Relaxed structures from a DFT study of interstitial P in TiO2 (P42/mnm)

They can include metastable forms and reference structures, such as a clean host or a free molecule. Learned potentials proposed many of the starting structures, and made any amorphous part.

A periodic cell (O52PTi26, charge +3), relaxed in r2SCAN:
79
Lattice="9.1927 0 -2.9531 0 4.5963 -8.8593 4.5963 9.1927 0" pbc="T T T"
O 10.074 12.872 -10.352
O 8.693 5.702 -10.346
Ti 6.871 7.018 -10.349
O 10.175 8.29 -10.336
O 8.277 10.049 -10.325
Ti 11.36 11.424 -10.344
O 3.285 7.87 -9.088
Ti 4.628 4.649 -8.889
O 6.075 5.967 -8.925
Ti 4.645 9.333 -8.934
O 12.35 12.339 -8.921
O 7.824 12.423 -8.915
O 7.807 7.792 -8.834
Ti 9.216 9.129 -8.85
O 10.559 10.568 -8.84
O 5.972 10.706 -8.822
O 10.489 5.882 -8.702
Ti 9.014 4.421 -8.615
O 5.494 3.714 -7.404
O 1.116 4.093 -7.406
O 3.741 5.601 -7.413
P 1.137 5.731 -7.429
Ti 6.857 6.912 -7.39
Ti 11.472 6.869 -7.36
Ti 2.78 7.359 -7.396
O 5.443 8.264 -7.418
O 10.085 8.273 -7.381
O 3.616 10 -7.412
O 8.311 10.107 -7.398
O 12.905 10.145 -7.423
Ti 7.08 11.514 -7.428
O 8.217 5.434 -7.324
Ti 11.407 11.448 -7.342
Ti 4.685 9.311 -5.973
O 5.981 10.702 -5.995
O 3.223 3.234 -5.914
O 7.764 3.171 -5.895
Ti 4.63 4.636 -5.944
O 5.994 6.014 -5.901
O 10.567 5.961 -5.881
O 7.802 7.787 -5.943
Ti 9.185 9.133 -5.887
O 10.563 10.587 -5.916
Ti 9.154 4.56 -5.792
O 3.29 7.876 -5.708
Ti 2.341 2.301 -4.468
Ti 11.45 6.857 -4.49
O 5.555 8.347 -4.482
O 12.815 10.027 -4.514
O 8.295 10.091 -4.451
Ti 6.873 2.31 -4.428
O 0.852 3.633 -4.375
O 5.494 3.697 -4.448
O 10.079 3.662 -4.416
O 3.702 5.499 -4.446
O 8.285 5.485 -4.406
Ti 6.897 6.905 -4.429
O 10.098 8.295 -4.432
Ti 4.588 9.195 -3.115
O 1.407 1.383 -3.012
O 3.198 3.205 -2.995
O 7.815 3.181 -2.987
Ti 4.589 4.62 -3.025
O 6.013 6.002 -2.988
O 10.555 5.97 -2.979
O 3.173 7.781 -2.956
O 7.809 7.795 -2.958
Ti 9.214 9.221 -2.96
O 6.051 1.373 -2.907
Ti 9.195 4.578 -2.92
O 12.357 7.726 -2.904
Ti 2.287 2.269 -1.579
O 5.453 8.216 -1.585
O 3.714 0.914 -1.499
O 5.569 3.765 -1.501
O 3.728 5.542 -1.52
Ti 6.952 6.878 -1.524
Ti 4.439 8.993 -0.302
O 1.27 1.259 -0.217

A periodic cell (O52PTi26, charge +5), relaxed in r2SCAN:
79
Lattice="9.1927 0 -2.9531 0 4.5963 -8.8593 4.5963 9.1927 0" pbc="T T T"
Ti 6.84 6.81 -10.359
O 9.864 8.2 -10.355
Ti 11.614 8.695 -10.352
O 10.063 12.841 -10.361
O 8.233 5.411 -10.329
O 8.228 10.092 -10.324
Ti 11.439 11.585 -10.334
O 10.698 10.359 -8.972
Ti 4.669 4.508 -8.917
O 7.721 7.752 -8.867
O 3.214 7.931 -8.859
Ti 4.817 9.195 -8.939
O 12.372 12.338 -8.863
O 7.833 12.352 -8.881
O 5.94 5.96 -8.838
Ti 9.034 9.103 -8.849
O 6.013 10.643 -8.813
Ti 8.982 4.578 -8.727
O 1.429 5.924 -8.69
O 5.484 3.644 -7.412
O 1.197 3.942 -7.39
P 1.955 5.334 -7.38
O 3.477 5.34 -7.385
O 8.278 5.483 -7.35
Ti 6.834 6.866 -7.361
O 10.048 8.187 -7.42
O 5.539 8.31 -7.375
O 3.729 10.079 -7.386
O 8.341 10.055 -7.352
O 12.951 10.101 -7.368
Ti 11.481 11.312 -7.369
Ti 7.068 11.385 -7.379
O 1.425 5.917 -6.072
O 7.754 3.148 -5.933
O 3.248 3.159 -5.874
Ti 9.245 4.446 -5.858
Ti 4.707 4.49 -5.868
O 10.627 5.931 -5.941
O 5.952 5.974 -5.918
O 7.776 7.76 -5.915
O 3.204 7.937 -5.92
Ti 9.255 9.004 -5.884
O 10.596 10.504 -5.916
O 6.012 10.658 -5.93
Ti 4.798 9.231 -5.85
Ti 6.846 2.288 -4.46
O 0.878 3.673 -4.451
O 3.703 5.487 -4.487
O 8.295 5.485 -4.47
Ti 11.416 6.727 -4.456
O 8.282 10.056 -4.462
Ti 2.338 2.339 -4.421
O 10.039 3.616 -4.388
O 5.482 3.666 -4.412
Ti 6.922 6.848 -4.429
Ti 2.401 6.95 -4.431
O 10.065 8.196 -4.379
O 5.526 8.286 -4.413
O 12.88 10.091 -4.444
O 5.972 1.345 -2.966
O 7.725 3.155 -2.965
Ti 8.972 4.594 -2.95
Ti 4.568 4.702 -2.964
O 5.995 5.988 -2.967
O 12.366 7.733 -2.96
O 3.174 7.758 -2.97
O 7.766 7.792 -2.958
Ti 13.551 9.147 -3.047
Ti 4.681 9.211 -2.96
Ti 9.096 9.258 -3.002
O 1.432 1.396 -2.907
O 3.176 3.209 -2.911
O 10.686 5.769 -2.86
Ti 2.358 2.324 -1.461
O 5.506 3.681 -1.525
O 3.755 5.523 -1.469
Ti 6.881 6.974 -1.485
O 3.681 0.899 -1.439
O 5.461 8.299 -1.444

A periodic cell (O52PTi26, charge +5), relaxed in r2SCAN:
79
Lattice="9.1927 0 -2.9531 0 4.5963 -8.8593 4.5963 9.1927 0" pbc="T T T"
O 8.282 5.399 -10.358
O 10.066 8.259 -10.381
Ti 7.104 6.835 -10.34
O 8.255 10.048 -10.309
Ti 11.473 11.466 -10.258
O 10.136 12.836 -10.35
O 1.302 6.004 -9.026
O 5.781 6.103 -8.984
O 10.565 5.982 -8.922
O 3.347 7.782 -8.866
Ti 4.651 4.416 -8.842
Ti 9.214 4.54 -8.82
O 7.804 7.736 -8.848
Ti 9.251 9.14 -8.846
Ti 4.606 9.398 -8.822
O 6.003 10.632 -8.833
O 10.568 10.556 -8.842
O 7.813 12.321 -8.839
O 12.39 12.33 -8.838
Ti 4.573 13.498 -8.773
O 3.636 5.438 -7.438
O 8.219 5.446 -7.437
Ti 2.36 6.942 -7.409
Ti 11.365 6.859 -7.44
Ti 6.757 6.965 -7.421
O 10.065 8.268 -7.368
O 5.512 8.357 -7.372
O 3.681 10.1 -7.351
O 8.284 10.057 -7.381
O 5.52 12.842 -7.359
O 5.484 3.672 -7.347
O 12.873 10.034 -7.346
Ti 6.971 11.423 -7.328
Ti 11.516 11.41 -7.313
Ti 9.032 4.632 -5.99
Ti 4.54 4.66 -5.97
O 3.154 7.771 -5.959
O 7.707 3.197 -5.892
O 10.533 5.927 -5.915
O 5.951 5.998 -5.936
O 7.77 7.755 -5.943
Ti 9.121 9.185 -5.885
Ti 4.626 9.254 -5.896
O 3.187 3.172 -5.831
O 5.997 10.594 -5.84
O 10.567 10.556 -5.85
O 3.639 5.531 -4.467
Ti 6.927 6.841 -4.489
O 10.077 8.255 -4.452
O 8.516 1.142 -4.422
Ti 2.342 2.338 -4.37
Ti 6.64 2.42 -4.395
O 9.907 3.448 -4.434
O 0.884 3.674 -4.382
O 5.46 3.785 -4.436
O 8.278 5.467 -4.437
Ti 11.347 6.788 -4.432
O 5.486 8.261 -4.444
O 8.231 10.028 -4.396
O 7.734 3.188 -2.958
Ti 4.554 4.833 -3.005
O 10.554 5.921 -2.958
O 5.992 6.022 -2.961
O 7.807 7.717 -2.972
O 12.344 7.75 -2.975
Ti 4.512 8.92 -3.038
Ti 9.188 9.044 -2.984
O 5.791 1.498 -2.853
O 3.345 3.179 -2.934
Ti 9.115 4.655 -2.875
O 3.124 7.745 -2.948
O 1.3 1.408 -2.787
O 3.63 0.657 -1.478
P 0.708 1.929 -1.475
Ti 4.156 2.396 -1.462
O 5.487 3.759 -1.472
O 3.678 5.538 -1.467
Ti 6.915 6.923 -1.472
O 5.455 8.231 -1.483

A periodic cell (O128PTi64, charge +5), relaxed in r2SCAN:
193
Lattice="-9.1927 -9.1927 0 9.1927 -9.1927 0 0 -9.1927 11.8124" pbc="T T T"
O -1.444 -15.131 0.015
O -3.211 -12.398 0.003
O 6.005 -12.326 0.017
O -5.992 -10.641 0.013
O -1.394 -10.61 0.002
O 3.17 -10.563 0.008
Ti -4.59 -9.34 0.031
Ti -0.026 -9.187 0.021
O 1.368 -7.782 0
O -1.412 -5.992 0.023
Ti 4.561 -4.585 0.028
O 1.371 -3.185 0.005
Ti -0.054 -13.688 0.1
Ti 4.582 -13.556 0.07
Ti 0.008 -0.204 0.116
O 0.917 -14.682 1.437
O -5.552 -8.32 1.442
O -0.871 -17.484 1.452
Ti -2.241 -16.098 1.465
Ti 2.372 -16.026 1.504
O -3.725 -14.697 1.471
O -5.512 -12.898 1.488
O -0.91 -12.879 1.508
O 3.666 -12.835 1.513
Ti -6.878 -11.554 1.521
Ti -2.327 -11.486 1.464
Ti 2.265 -11.42 1.488
O -8.267 -10.089 1.508
O -3.678 -10.074 1.497
O 0.87 -10.064 1.478
O 5.488 -10.072 1.476
O -0.974 -8.291 1.45
O 3.693 -8.265 1.47
Ti 2.28 -6.876 1.456
Ti -2.411 -6.837 1.487
O 0.879 -5.476 1.474
O -3.69 -5.402 1.484
O -0.919 -3.663 1.471
Ti 6.895 -11.443 1.563
O 1.404 -16.95 2.911
O 3.201 -15.174 2.921
Ti -4.581 -13.822 2.947
O -3.21 -12.382 2.948
O -1.406 -10.578 2.943
O 3.174 -10.565 2.949
Ti 4.609 -9.168 2.934
Ti -0.054 -9.147 2.921
O -3.251 -7.761 2.944
O 1.372 -7.774 2.949
O -1.439 -5.987 2.928
Ti -0.049 -4.585 2.924
Ti 0.014 -18.321 3.021
O -3.203 -16.973 2.957
O -1.4 -15.186 2.952
Ti 0.031 -13.805 3.01
Ti 4.596 -13.737 2.996
O -7.82 -12.382 2.964
O 1.38 -12.376 2.95
O 5.985 -12.349 2.963
O -6.006 -10.594 2.951
O 7.796 -10.556 2.967
Ti -4.652 -9.159 2.98
O 3.182 -5.988 2.963
O 0.886 -19.245 4.439
O -0.915 -17.453 4.438
O 3.668 -17.472 4.431
Ti -2.325 -16.067 4.425
O -3.708 -14.669 4.437
O 0.889 -14.689 4.444
O 5.487 -14.67 4.423
O -5.513 -12.876 4.422
O -0.914 -12.89 4.42
O 3.682 -12.878 4.437
O 8.276 -12.89 4.437
Ti -6.918 -11.466 4.444
Ti -2.303 -11.46 4.38
Ti 2.274 -11.47 4.415
O -3.715 -10.07 4.418
O 0.886 -10.051 4.419
O 5.478 -10.069 4.44
O -0.914 -8.259 4.419
O 3.669 -8.277 4.426
Ti -2.324 -6.875 4.442
Ti 2.275 -6.899 4.392
O 0.887 -5.496 4.415
Ti 2.272 -16.094 4.467
Ti 6.888 -11.464 4.479
Ti 0.011 -9.118 5.841
Ti 0.021 -4.619 5.85
O 1.377 -21.569 5.908
O -1.406 -19.771 5.914
O 3.172 -19.758 5.912
Ti 4.598 -18.373 5.921
Ti -0.065 -18.334 5.942
O -3.25 -16.953 5.914
O 1.372 -16.968 5.909
O 5.989 -16.975 5.902
O -5.994 -15.171 5.938
O -1.437 -15.18 5.93
O 3.182 -15.182 5.894
O 7.793 -15.188 5.907
Ti -0.055 -13.783 5.935
Ti 4.605 -13.818 5.909
Ti -4.605 -13.729 5.861
O 1.375 -12.381 5.895
O 5.982 -12.383 5.911
O -3.209 -12.348 5.896
O -1.396 -10.555 5.891
O 3.187 -10.593 5.908
Ti 4.538 -9.163 5.875
O 1.404 -7.755 5.948
O -5.529 -12.834 7.349
Ti 2.309 -11.555 7.338
Ti -2.299 -11.442 7.294
O -0.911 -22.071 7.351
Ti -2.329 -20.673 7.395
Ti 2.242 -20.624 7.374
O -3.677 -19.265 7.361
O 0.868 -19.257 7.382
O -5.552 -17.512 7.418
O -0.973 -17.485 7.41
O 3.693 -17.459 7.389
Ti 2.284 -16.069 7.4
Ti 6.919 -16.098 7.4
Ti -6.828 -16.013 7.358
Ti -2.43 -16.02 7.379
O -8.276 -14.681 7.421
O 0.88 -14.668 7.383
O 5.467 -14.698 7.388
O -3.691 -14.594 7.374
O -0.919 -12.854 7.386
O 3.681 -12.898 7.37
O -3.705 -10.072 7.382
O 0.927 -10.086 7.35
O -0.872 -8.291 7.406
Ti 0.003 -9.389 8.738
Ti -0.074 -22.888 8.765
Ti -4.604 -18.525 8.817
Ti -0.028 -18.375 8.84
O -1.412 -15.183 8.835
O 7.749 -15.13 8.841
Ti 4.558 -13.769 8.836
Ti -4.619 -13.553 8.794
O -3.187 -12.328 8.84
O 3.202 -10.642 8.846
O -3.21 -21.59 8.854
O 1.383 -21.584 8.871
O -1.395 -19.803 8.857
O 3.167 -19.756 8.851
Ti 4.569 -18.373 8.864
O 1.367 -16.975 8.857
O 6.034 -17.004 8.892
O -5.824 -15.177 8.871
O 3.17 -15.169 8.863
Ti -0.004 -13.755 8.86
O 1.371 -12.377 8.853
O -1.422 -10.541 8.877
O -7.841 -16.929 9.022
O -3.415 -16.84 8.976
P 0.764 -25.595 10.337
O 0.769 -24.078 10.337
O -0.871 -22.088 10.336
O 3.701 -22.004 10.336
Ti -2.277 -20.707 10.337
Ti 2.24 -20.629 10.335
O -3.655 -19.307 10.335
O 0.874 -19.262 10.337
O 5.467 -19.289 10.336
O -5.564 -17.693 10.335
O -0.949 -17.494 10.337
O 3.689 -17.459 10.336
O 8.564 -17.166 10.335
Ti 2.266 -16.082 10.333
Ti -5.014 -15.964 10.34
Ti -2.126 -16.05 10.335
Ti 6.757 -15.972 10.341
O 0.865 -14.676 10.334
O 5.451 -14.669 10.335
O -3.683 -14.591 10.337
O -0.932 -12.867 10.335
O 3.668 -12.887 10.335
Ti -2.341 -11.484 10.333
Ti 2.29 -11.518 10.337
O 0.864 -10.094 10.335
O -7.841 -16.932 11.651
O -3.419 -16.842 11.692
O 1.383 -21.583 11.802
O 7.77 -19.734 11.794
Ti 4.578 -18.365 11.807
O 6.035 -17.004 11.779
O -5.827 -15.177 11.802
O 3.17 -15.17 11.806
Ti -0.005 -13.755 11.807

A periodic cell (O52PTi26, charge +5), relaxed in r2SCAN:
79
Lattice="9.1927 0 -2.9531 0 4.5963 -8.8593 4.5963 9.1927 0" pbc="T T T"
Ti 9.205 4.637 -11.772
O 8.52 10.411 -10.612
O 9.868 12.578 -10.587
O 8.336 5.537 -10.317
O 10.079 8.26 -10.258
Ti 6.909 6.882 -10.247
Ti 11.684 11.511 -10.249
Ti 9.218 4.645 -8.85
O 6.034 5.917 -8.866
O 7.752 7.85 -8.857
Ti 4.52 4.492 -8.794
O 1.396 6.02 -8.84
O 10.627 5.986 -8.834
O 3.17 7.809 -8.837
Ti 4.62 9.077 -8.832
Ti 9.318 9.247 -8.768
O 6.033 10.511 -8.835
O 10.634 10.6 -8.839
O 7.756 12.365 -8.843
O 12.358 12.465 -8.828
O 5.454 3.647 -7.369
O 0.886 3.686 -7.357
O 3.709 5.46 -7.403
O 8.332 5.55 -7.357
Ti 2.345 6.852 -7.359
Ti 6.894 6.884 -7.408
O 10.082 8.301 -7.381
O 3.718 10.098 -7.382
O 12.91 10.139 -7.373
O 5.47 8.251 -7.343
O 8.307 10.079 -7.334
Ti 6.857 11.491 -7.335
Ti 11.478 11.507 -7.303
O 3.16 3.208 -5.889
O 7.753 3.284 -5.859
Ti 4.572 4.536 -5.863
Ti 9.253 4.734 -5.911
O 6.021 5.918 -5.901
O 10.637 6.018 -5.881
O 3.202 7.799 -5.897
O 7.745 7.788 -5.885
O 12.359 7.871 -5.89
Ti 9.069 9.115 -5.92
Ti 4.584 9.202 -5.88
O 10.635 10.535 -5.862
O 5.985 10.59 -5.874
Ti 6.9 2.303 -4.48
O 10.074 3.682 -4.465
Ti 6.677 6.876 -4.471
Ti 11.703 6.907 -4.458
O 8.307 10.127 -4.466
O 8.328 0.948 -4.393
Ti 2.234 2.353 -4.411
O 0.882 3.737 -4.366
O 5.456 3.656 -4.407
O 3.716 5.507 -4.414
Ti 2.355 6.877 -4.437
O 5.466 8.289 -4.391
O 8.518 5.81 -4.163
O 9.861 7.985 -4.141
O 1.426 1.386 -2.934
O 6.048 1.369 -2.935
O 3.201 3.177 -2.932
O 7.744 3.233 -2.929
Ti 9.228 4.25 -2.919
Ti 4.594 4.536 -2.937
O 5.993 5.962 -2.935
O 10.565 6.007 -2.942
P 9.194 6.898 -2.941
O 7.819 7.784 -2.943
O 12.394 7.829 -2.93
Ti 4.579 9.306 -2.928
Ti 9.16 9.545 -2.939
Ti 2.292 2.303 -1.455
O 5.467 3.648 -1.468
O 5.479 8.291 -1.474
O 3.71 0.919 -1.402
O 3.722 5.498 -1.437
Ti 6.696 6.878 -1.4

A periodic cell (O52PTi26, charge +5), relaxed in HSE06:
79
Lattice="9.1927 0 -2.9531 0 4.5963 -8.8593 4.5963 9.1927 0" pbc="T T T"
O 8.29 5.392 -10.35
O 10.059 8.268 -10.373
Ti 7.109 6.81 -10.34
O 8.267 10.046 -10.312
O 10.123 12.825 -10.345
Ti 11.466 11.464 -10.245
O 1.302 6.001 -9.019
O 5.798 6.104 -8.977
O 10.572 5.982 -8.908
O 7.791 7.728 -8.852
O 3.354 7.777 -8.858
Ti 4.654 4.416 -8.838
Ti 9.217 4.531 -8.817
Ti 9.255 9.133 -8.841
Ti 4.612 9.407 -8.824
O 6.012 10.624 -8.835
O 10.572 10.553 -8.843
O 7.804 12.326 -8.846
O 12.374 12.32 -8.838
Ti 4.567 13.481 -8.77
O 3.646 5.439 -7.427
O 8.24 5.432 -7.435
Ti 11.356 6.851 -7.439
Ti 2.368 6.953 -7.388
Ti 6.75 6.992 -7.423
O 10.06 8.268 -7.372
O 5.51 8.367 -7.368
O 12.877 10.026 -7.354
O 3.693 10.094 -7.353
O 8.29 10.056 -7.374
O 5.505 12.839 -7.361
O 5.467 3.679 -7.349
Ti 6.982 11.415 -7.339
Ti 11.522 11.404 -7.306
Ti 9.025 4.63 -6.001
Ti 4.548 4.685 -5.981
O 3.144 7.764 -5.963
O 7.697 3.192 -5.906
O 10.541 5.933 -5.91
O 5.964 6.009 -5.941
O 7.763 7.753 -5.936
Ti 9.127 9.194 -5.879
Ti 4.642 9.277 -5.891
O 3.179 3.168 -5.835
O 6.009 10.599 -5.847
O 10.569 10.566 -5.848
O 3.651 5.528 -4.463
Ti 6.943 6.836 -4.493
O 8.51 1.126 -4.425
Ti 2.36 2.348 -4.391
Ti 6.624 2.441 -4.392
O 9.875 3.443 -4.431
O 0.879 3.678 -4.388
O 5.461 3.79 -4.441
O 8.282 5.46 -4.442
Ti 11.345 6.779 -4.433
O 5.472 8.265 -4.447
O 10.068 8.26 -4.448
O 8.246 10.027 -4.401
Ti 4.56 4.849 -3.004
O 10.556 5.92 -2.971
O 5.998 6.023 -2.963
O 3.125 7.746 -2.953
O 7.798 7.723 -2.968
O 12.34 7.748 -2.967
Ti 4.509 8.905 -3.048
Ti 9.192 9.04 -2.986
O 5.803 1.496 -2.857
O 3.351 3.176 -2.945
O 7.717 3.179 -2.946
Ti 9.101 4.655 -2.858
O 1.301 1.411 -2.794
O 3.669 0.669 -1.48
P 0.699 1.916 -1.474
Ti 4.138 2.415 -1.462
O 5.458 3.755 -1.47
O 3.686 5.542 -1.47
Ti 6.907 6.938 -1.478
O 5.443 8.225 -1.482

A periodic cell (O52PTi26, charge +4, net moment 1 μB), relaxed in HSE06:
79
Lattice="9.1927 0 -2.9531 0 4.5963 -8.8593 4.5963 9.1927 0" pbc="T T T"
O 8.261 5.426 -10.419
O 10.061 8.264 -10.374
Ti 7.098 6.828 -10.347
O 8.27 10.041 -10.317
Ti 11.464 11.46 -10.251
O 10.13 12.826 -10.348
O 1.305 5.998 -9.015
O 5.794 6.106 -8.982
O 10.585 6.003 -8.91
O 7.79 7.733 -8.852
O 3.354 7.777 -8.857
O 7.823 12.314 -8.856
Ti 4.659 4.407 -8.842
Ti 9.188 4.544 -8.841
Ti 9.241 9.148 -8.842
Ti 4.628 9.395 -8.808
O 10.568 10.546 -8.847
O 6.026 10.608 -8.844
O 12.358 12.313 -8.835
Ti 4.557 13.498 -8.739
O 3.645 5.44 -7.433
O 8.17 5.483 -7.375
Ti 6.792 6.946 -7.414
Ti 11.347 6.861 -7.435
Ti 2.355 6.964 -7.378
O 10.058 8.268 -7.373
O 5.507 8.37 -7.368
O 12.881 10.03 -7.355
O 3.702 10.097 -7.351
O 8.295 10.053 -7.376
O 5.555 12.818 -7.416
O 5.468 3.686 -7.347
Ti 6.961 11.44 -7.329
Ti 11.538 11.399 -7.31
Ti 9.052 4.621 -6.052
Ti 4.539 4.694 -5.986
O 3.156 7.772 -5.96
O 7.692 3.187 -5.909
O 10.546 5.942 -5.915
O 5.939 6.025 -5.926
O 7.752 7.763 -5.93
Ti 4.662 9.247 -5.899
Ti 9.114 9.206 -5.883
O 3.182 3.173 -5.839
O 6.016 10.6 -5.848
O 10.565 10.564 -5.849
O 3.646 5.526 -4.457
Ti 6.963 6.813 -4.484
O 8.511 1.13 -4.434
Ti 2.329 2.381 -4.384
Ti 6.622 2.448 -4.403
O 9.873 3.44 -4.421
O 5.458 3.793 -4.446
O 8.284 5.462 -4.439
Ti 11.354 6.781 -4.427
O 5.477 8.271 -4.438
O 10.073 8.255 -4.446
O 8.252 10.014 -4.398
O 0.912 3.633 -4.316
O 7.706 3.195 -2.958
Ti 4.554 4.847 -2.998
O 10.557 5.914 -2.972
O 5.996 6.019 -2.963
O 7.799 7.721 -2.966
O 12.337 7.734 -2.966
Ti 4.512 8.912 -3.045
Ti 9.19 9.049 -3.004
O 5.794 1.503 -2.865
O 3.363 3.17 -2.94
Ti 9.093 4.655 -2.87
O 3.131 7.753 -2.948
O 1.317 1.4 -2.781
O 3.674 0.669 -1.479
P 0.701 1.914 -1.469
Ti 4.14 2.413 -1.453
O 5.46 3.753 -1.471
O 3.687 5.539 -1.47
Ti 6.89 6.956 -1.474
O 5.443 8.223 -1.483

A periodic cell (O52PTi26, charge +3), relaxed in HSE06:
79
Lattice="9.1927 0 -2.9531 0 4.5963 -8.8593 4.5963 9.1927 0" pbc="T T T"
Ti 6.851 7.039 -10.35
O 10.078 12.884 -10.354
O 8.698 5.7 -10.348
O 10.166 8.303 -10.333
O 8.288 10.045 -10.332
Ti 11.366 11.434 -10.345
O 3.278 7.864 -9.073
Ti 4.635 4.649 -8.894
O 6.073 5.984 -8.92
Ti 4.641 9.343 -8.937
O 12.348 12.343 -8.917
O 7.828 12.409 -8.914
O 7.798 7.798 -8.835
Ti 9.219 9.126 -8.847
O 10.569 10.578 -8.849
O 5.989 10.69 -8.831
O 10.482 5.874 -8.684
Ti 9.012 4.426 -8.596
O 5.488 3.722 -7.402
O 1.112 4.093 -7.408
O 3.754 5.585 -7.413
P 1.146 5.734 -7.42
Ti 6.851 6.923 -7.39
Ti 11.477 6.879 -7.361
Ti 2.763 7.33 -7.403
O 5.442 8.276 -7.413
O 10.076 8.28 -7.382
O 3.644 10.008 -7.414
O 8.318 10.109 -7.398
O 12.913 10.133 -7.416
Ti 7.098 11.5 -7.431
O 8.219 5.427 -7.319
Ti 11.402 11.444 -7.337
Ti 4.689 9.315 -5.971
O 5.993 10.687 -5.99
O 3.223 3.222 -5.917
O 7.755 3.166 -5.893
Ti 4.634 4.636 -5.945
O 5.996 6.021 -5.901
O 10.579 5.971 -5.875
O 7.793 7.787 -5.94
Ti 9.18 9.125 -5.882
O 10.569 10.595 -5.924
Ti 9.153 4.554 -5.781
O 3.277 7.866 -5.729
Ti 2.348 2.298 -4.471
Ti 11.445 6.852 -4.489
O 5.541 8.346 -4.473
O 12.816 10.02 -4.52
Ti 6.869 2.319 -4.427
O 0.839 3.632 -4.375
O 5.487 3.705 -4.443
O 10.074 3.669 -4.418
O 3.707 5.49 -4.444
O 8.298 5.481 -4.411
Ti 6.892 6.901 -4.427
O 10.087 8.303 -4.435
O 8.304 10.085 -4.447
Ti 4.593 9.199 -3.118
O 1.421 1.39 -3.011
O 3.187 3.194 -2.993
O 7.806 3.183 -2.989
Ti 4.582 4.626 -3.031
O 6.021 6.006 -2.991
O 10.565 5.976 -2.97
O 3.156 7.766 -2.967
O 7.802 7.787 -2.959
Ti 9.218 9.224 -2.952
O 6.049 1.388 -2.914
Ti 9.197 4.579 -2.917
O 12.356 7.731 -2.912
Ti 2.291 2.267 -1.576
O 5.44 8.216 -1.584
O 3.718 0.906 -1.498
O 5.562 3.763 -1.505
O 3.733 5.536 -1.521
Ti 6.958 6.876 -1.527
Ti 4.433 8.997 -0.32
O 1.269 1.256 -0.225

A periodic cell (O52PTi26, charge +5), relaxed in DD-RSH-CAM:
79
Lattice="9.1927 0 -2.9531 0 4.5963 -8.8593 4.5963 9.1927 0" pbc="T T T"
O 8.294 5.388 -10.353
O 10.057 8.272 -10.37
Ti 7.103 6.792 -10.339
O 8.269 10.048 -10.316
O 10.115 12.818 -10.34
Ti 11.458 11.458 -10.246
O 1.294 6.004 -9.026
O 5.806 6.103 -8.979
O 10.575 5.98 -8.908
O 7.788 7.727 -8.859
O 3.363 7.772 -8.851
Ti 4.644 4.414 -8.835
Ti 9.218 4.529 -8.819
Ti 9.246 9.138 -8.842
Ti 4.612 9.404 -8.817
O 6.013 10.626 -8.836
O 10.574 10.551 -8.839
O 7.798 12.322 -8.848
O 12.371 12.316 -8.837
Ti 4.563 13.475 -8.768
O 5.464 3.682 -7.35
O 3.651 5.444 -7.427
O 8.252 5.427 -7.432
Ti 11.358 6.852 -7.44
Ti 2.364 6.952 -7.383
Ti 6.757 7.001 -7.424
O 10.056 8.272 -7.375
O 5.511 8.373 -7.367
O 12.879 10.024 -7.353
O 3.699 10.097 -7.351
O 8.292 10.054 -7.372
O 5.499 12.836 -7.365
Ti 6.982 11.415 -7.339
Ti 11.518 11.409 -7.311
Ti 9.03 4.629 -5.999
Ti 4.556 4.691 -5.981
O 3.138 7.761 -5.963
O 7.692 3.196 -5.906
O 10.543 5.939 -5.911
O 5.966 6.014 -5.945
O 7.759 7.756 -5.936
Ti 9.141 9.196 -5.879
Ti 4.646 9.28 -5.889
O 3.176 3.166 -5.838
O 6.015 10.598 -5.845
O 10.571 10.575 -5.842
O 3.654 5.528 -4.463
Ti 6.945 6.838 -4.495
O 8.519 1.118 -4.426
Ti 2.365 2.348 -4.395
Ti 6.63 2.457 -4.392
O 9.853 3.433 -4.429
O 0.88 3.68 -4.39
O 5.459 3.801 -4.444
O 8.283 5.458 -4.441
Ti 11.351 6.779 -4.431
O 5.469 8.267 -4.445
O 10.065 8.256 -4.447
O 8.255 10.026 -4.399
Ti 4.505 8.905 -3.052
Ti 4.561 4.848 -3.006
O 10.555 5.922 -2.972
O 5.996 6.028 -2.966
O 3.123 7.741 -2.956
O 7.793 7.722 -2.967
O 12.338 7.74 -2.962
Ti 9.191 9.036 -2.986
O 5.813 1.499 -2.862
O 3.36 3.173 -2.95
O 7.711 3.178 -2.939
Ti 9.101 4.65 -2.858
O 1.294 1.416 -2.788
O 3.698 0.672 -1.479
P 0.693 1.914 -1.474
Ti 4.135 2.422 -1.461
O 5.442 3.759 -1.472
O 3.689 5.542 -1.47
Ti 6.9 6.928 -1.48
O 5.433 8.223 -1.481
